Relaxed structures: YNiGe2

Films of YNiGe2 with (001) faces were cut to different thicknesses. Each has the bulk's composition, and bare surfaces. The in-plane lattice was held at the bulk's, and all atoms relaxed.

The (001) surface of YNiGe2 (Cmcm), 4.1 Å film, relaxed in r2SCAN:
8
Lattice="8.5683 -0.0085 0 -0.9745 3.977 0 0 0 15.0645" pbc="T T F"
Ge 7.503 1.838 6.425
Ge 3.493 2.964 6.421
Ni 5.193 1.272 6.551
Y 1.714 0.42 6.775
Y 5.88 3.549 8.29
Ni 2.401 2.696 8.513
Ge 4.1 1.005 8.643
Ge 0.091 2.13 8.639

The (001) surface of YNiGe2 (Cmcm), 4.1 Å film, relaxed in PBEsol:
8
Lattice="8.503 0.0003 0 -0.963 3.9302 0 0 0 15.0645" pbc="T T F"
Ge 7.452 1.826 6.419
Ge 3.454 2.929 6.415
Ni 5.155 1.263 6.542
Y 1.704 0.418 6.798
Y 5.836 3.513 8.267
Ni 2.385 2.668 8.523
Ge 4.086 1.001 8.65
Ge 0.088 2.105 8.646

The (001) surface of YNiGe2 (Cmcm), 6.2 Å film, relaxed in r2SCAN:
12
Lattice="8.5683 -0.0085 0 -0.9745 3.977 0 0 0 17.1289" pbc="T T F"
Ge 7.483 1.834 6.407
Ge 3.546 2.977 6.355
Y 1.745 0.428 6.617
Ni 5.183 1.27 6.595
Ge 4.006 0.982 8.564
Ge 0.1 2.132 8.564
Ni 2.373 2.689 8.564
Y 5.861 3.544 8.564
Y 1.745 0.428 10.512
Ni 5.183 1.27 10.534
Ge 7.483 1.834 10.722
Ge 3.546 2.977 10.774

The (001) surface of YNiGe2 (Cmcm), 6.2 Å film, relaxed in PBEsol:
12
Lattice="8.503 0.0003 0 -0.963 3.9302 0 0 0 17.1289" pbc="T T F"
Ge 7.43 1.82 6.389
Ge 3.51 2.943 6.358
Y 1.728 0.423 6.646
Ni 5.155 1.263 6.585
Ge 3.994 0.979 8.564
Ge 0.093 2.106 8.564
Ni 2.36 2.661 8.564
Y 5.814 3.508 8.564
Y 1.728 0.423 10.483
Ni 5.155 1.263 10.543
Ge 7.43 1.82 10.74
Ge 3.51 2.943 10.771

The (001) surface of YNiGe2 (Cmcm), 8.3 Å film, relaxed in r2SCAN:
16
Lattice="8.5683 -0.0085 0 -0.9745 3.977 0 0 0 19.1934" pbc="T T F"
Ge 7.487 1.834 6.414
Ge 3.508 2.968 6.358
Ni 5.193 1.272 6.57
Y 1.781 0.436 6.653
Ge 4.039 0.99 8.549
Ge 0.146 2.144 8.541
Y 5.844 3.54 8.487
Ni 2.389 2.693 8.6
Ni 5.205 1.275 10.594
Ge 3.555 2.979 10.645
Y 1.75 0.429 10.706
Ge 7.448 1.825 10.652
Y 5.813 3.532 12.54
Ni 2.401 2.696 12.623
Ge 4.086 1.001 12.835
Ge 0.107 2.134 12.78

The (001) surface of YNiGe2 (Cmcm), 8.3 Å film, relaxed in PBEsol:
16
Lattice="8.503 0.0003 0 -0.963 3.9302 0 0 0 19.1934" pbc="T T F"
Ge 7.43 1.821 6.401
Ge 3.484 2.937 6.371
Ni 5.161 1.265 6.577
Y 1.767 0.433 6.678
Ge 0.138 2.117 8.539
Y 5.808 3.506 8.506
Ge 4.012 0.983 8.557
Ni 2.367 2.663 8.599
Ni 5.173 1.268 10.595
Ge 3.528 2.947 10.636
Y 1.732 0.424 10.688
Ge 7.402 1.814 10.654
Y 5.773 3.498 12.516
Ni 2.379 2.666 12.616
Ge 4.056 0.994 12.823
Ge 0.11 2.11 12.792
